Relaxed structures: Ti2IrRhCo2Al2

One point defect at a time was put into Ti2IrRhCo2Al2: Al-on-Co antisite (site 1 of 2); Rh vacancy. The perfect cell has 32 atoms. Its lattice was held, and the atoms relaxed.

A neutral Al-on-Co antisite (site 1 of 2) in Ti2IrRhCo2Al2 (P-4m2), 32-atom cell, spin-polarized, relaxed in r2SCAN:
{"group": "I-4m2", "cell": {"a": 8.453, "c": 11.979}, "sites": [["Al", "2a", 0, 0, 0], ["Al", "8i", 0, 0.2481, 0.3765], ["Al", "8i", 0, 0.2566, 0.8725], ["Co", "2b", 0, 0, 0.5], ["Co", "4f", 0, 0.5, 0.5005], ["Co", "8h", 0.2496, 0.2504, 0.75], ["Ir", "2c", 0, 0.5, 0.25], ["Ir", "2d", 0, 0.5, 0.75], ["Ir", "4e", 0, 0, 0.2471], ["Rh", "8g", 0.2472, 0.2472, 0], ["Ti", "8i", 0, 0.2486, 0.6243], ["Ti", "8i", 0, 0.2558, 0.1277]]}

A neutral Al-on-Co antisite (site 1 of 2) in Ti2IrRhCo2Al2 (P-4m2), 32-atom cell, spin-polarized, relaxed in PBEsol:
{"group": "I-4m2", "cell": {"a": 8.392, "c": 11.892}, "sites": [["Al", "2a", 0, 0, 0], ["Al", "8i", 0, 0.2482, 0.3768], ["Al", "8i", 0, 0.2571, 0.8723], ["Co", "2b", 0, 0, 0.5], ["Co", "4f", 0, 0.5, 0.5002], ["Co", "8h", 0.2497, 0.2503, 0.75], ["Ir", "2c", 0, 0.5, 0.25], ["Ir", "2d", 0, 0.5, 0.75], ["Ir", "4e", 0, 0, 0.2476], ["Rh", "8g", 0.2472, 0.2472, 0], ["Ti", "8i", 0, 0.2486, 0.6239], ["Ti", "8i", 0, 0.2561, 0.128]]}

A neutral Rh vacancy in Ti2IrRhCo2Al2 (P-4m2), 32-atom cell, spin-polarized, relaxed in r2SCAN:
{"group": "I-4m2", "cell": {"a": 8.453, "c": 11.979}, "sites": [["Al", "8i", 0, 0.2457, 0.1224], ["Al", "8i", 0, 0.2524, 0.6256], ["Co", "2c", 0, 0.5, 0.25], ["Co", "2d", 0, 0.5, 0.75], ["Co", "4e", 0, 0, 0.2524], ["Co", "8g", 0.2478, 0.2478, 0.5], ["Ir", "8h", 0.2498, 0.2502, 0.75], ["Rh", "2b", 0, 0, 0.5], ["Rh", "4f", 0, 0.5, 0.5002], ["Ti", "8i", 0, 0.2373, 0.8811], ["Ti", "8i", 0, 0.2502, 0.3752]]}

A neutral Rh vacancy in Ti2IrRhCo2Al2 (P-4m2), 32-atom cell, spin-polarized, relaxed in PBEsol:
{"group": "I-4m2", "cell": {"a": 8.392, "c": 11.892}, "sites": [["Al", "8i", 0, 0.2436, 0.1212], ["Al", "8i", 0, 0.252, 0.6252], ["Co", "2c", 0, 0.5, 0.25], ["Co", "2d", 0, 0.5, 0.75], ["Co", "4e", 0, 0, 0.2526], ["Co", "8g", 0.2477, 0.2477, 0.5], ["Ir", "8h", 0.2497, 0.2503, 0.75], ["Rh", "2b", 0, 0, 0.5], ["Rh", "4f", 0, 0.5, 0.5004], ["Ti", "8i", 0, 0.2383, 0.8809], ["Ti", "8i", 0, 0.2507, 0.3752]]}
